Crystal record: La3YS4 (Pm-3m)

This crystal was modelled from LaS (Fm-3m) by replacing 25% of the La by Y in an ordered pattern.

How was it computed?
Structure relaxed by PBEsol in the program VASP. Relaxed separately: the machine-learned potential PET-OMAD-S.

Computing times, on virtual CPUs of a shared server
Method | k-points | One run
PBEsol (VASP) | 7×7×7 | 1.8 min on 1 CPU
PET-OMAD-S | n/a | under 1 s on 1 CPU
One run is the wall time to compute the 8-atom cell from scratch, at fixed geometry with those k-points, plus any analysis of its bands, orbitals and charges, which differs between methods.

The formation energy's elemental references include the S8 molecule. The thermal expansion is from quasi-harmonic theory to first order, for the perfect crystal. Against 85 measured crystals, PBEsol's mean coefficient was typically 8% off in insulators and 12% in metals, mostly too low, and one time in ten a quarter off or more. The phonons were computed in supercells, with k-meshes of their own and a smearing of 0.3 eV. The heat capacity is that of harmonic phonons and any free electrons at the static lattice, with the work of expansion. Against 97 measured crystals, PBEsol's heat capacity was typically 1.5% off, and one time in ten 5% or more.

Where are the atoms?
Cubic, Pm-3m (No. 221), with a = 5.729 Å
S 1b (1/2, 1/2, 1/2), 3d (0, 0, 1/2)
Y 1a (0, 0, 0)
La 3c (0, 1/2, 1/2)

What does the calculation predict?
Property | PBEsol | PET-OMAD-S
Formation energy (eV/atom) | −2.185 | −2.061
Volume per atom (Å³) | 23.50 | 23.44
Mean linear thermal expansion coefficient at 300 K (10⁻⁶/K) | 10.4 | n/a
Heat capacity at constant pressure at 300 K (J/(K·mol of atoms)) | 23.9 | n/a

It has no band gap in PBEsol, and the states at the Fermi level are mainly La d, Y d and La f.

What has been measured?
The measured lattice constant a is 5.769 Å at 300 K (Alekseev et al., 2006; on samples of about this composition whose sites are disordered), while PBEsol gives 5.729 Å for the parent's cell size.

What is known of its stability?
At 0 K, PBEsol finds no imaginary vibration at the zone centre. Its PBEsol energy of mixing from LaS and YS in the Fm-3m structure is +33 meV/atom.